Relaxed structures: NaLiFe2F6

A uniaxial stress strained NaLiFe2F6 along [100]. Positive strain is tensile. Indices refer to the conventional cell of the ordered crystal (Amm2). The atoms and the rest of the lattice relaxed, so that the only stress is the imposed one.

NaLiFe2F6 (Amm2), spin-polarized, unstable to distortion according to a learned potential, relaxed in PBEsol (VASP):
{"group": "Amm2", "cell": {"a": 7.4, "b": 2.833, "c": 10.175}, "sites": [["F", "2a", 0, 0, 0.9256], ["F", "2b", 0.5, 0, 0.0989], ["F", "4c", 0.1875, 0, 0.636], ["F", "4c", 0.326, 0, 0.3577], ["Fe", "4c", 0.2575, 0, 0.998], ["Li", "2b", 0.5, 0, 0.741], ["Na", "2a", 0, 0, 0.2514]]}

NaLiFe2F6 (Amm2), -1% uniaxial strain along [100], spin-polarized, relaxed in PBEsol (VASP):
{"group": "Amm2", "cell": {"a": 7.326, "b": 2.841, "c": 10.212}, "sites": [["F", "2a", 0, 0, 0.9246], ["F", "2b", 0.5, 0, 0.1], ["F", "4c", 0.1878, 0, 0.6355], ["F", "4c", 0.3252, 0, 0.3579], ["Fe", "4c", 0.2579, 0, 0.998], ["Li", "2b", 0.5, 0, 0.7413], ["Na", "2a", 0, 0, 0.2514]]}

NaLiFe2F6 (Amm2), -0.5% uniaxial strain along [100], spin-polarized, relaxed in PBEsol (VASP):
{"group": "Amm2", "cell": {"a": 7.363, "b": 2.837, "c": 10.193}, "sites": [["F", "2a", 0, 0, 0.9251], ["F", "2b", 0.5, 0, 0.0994], ["F", "4c", 0.1877, 0, 0.6357], ["F", "4c", 0.3256, 0, 0.3578], ["Fe", "4c", 0.2577, 0, 0.998], ["Li", "2b", 0.5, 0, 0.7412], ["Na", "2a", 0, 0, 0.2514]]}

NaLiFe2F6 (Amm2), +0.5% uniaxial strain along [100], spin-polarized, relaxed in PBEsol (VASP):
{"group": "Amm2", "cell": {"a": 7.437, "b": 2.826, "c": 10.165}, "sites": [["F", "2a", 0, 0, 0.9255], ["F", "2b", 0.5, 0, 0.0976], ["F", "4c", 0.187, 0, 0.6364], ["F", "4c", 0.3264, 0, 0.3577], ["Fe", "4c", 0.2568, 0, 0.9982], ["Li", "2b", 0.5, 0, 0.7407], ["Na", "2a", 0, 0, 0.2517]]}

NaLiFe2F6 (Amm2), +1% uniaxial strain along [100], spin-polarized, relaxed in PBEsol (VASP):
{"group": "Amm2", "cell": {"a": 7.474, "b": 2.825, "c": 10.142}, "sites": [["F", "2a", 0, 0, 0.9258], ["F", "2b", 0.5, 0, 0.0969], ["F", "4c", 0.1869, 0, 0.6367], ["F", "4c", 0.3268, 0, 0.3577], ["Fe", "4c", 0.2565, 0, 0.9982], ["Li", "2b", 0.5, 0, 0.7404], ["Na", "2a", 0, 0, 0.2516]]}

NaLiFe2F6 (Amm2), +1% uniaxial strain along [100], other dimensions held, spin-polarized, relaxed in PBEsol (VASP):
{"group": "Amm2", "cell": {"a": 7.474, "b": 2.833, "c": 10.176}, "sites": [["F", "2a", 0, 0, 0.9257], ["F", "2b", 0.5, 0, 0.0969], ["F", "4c", 0.1869, 0, 0.6363], ["F", "4c", 0.3265, 0, 0.3583], ["Fe", "4c", 0.2564, 0, 0.9983], ["Li", "2b", 0.5, 0, 0.7399], ["Na", "2a", 0, 0, 0.2517]]}
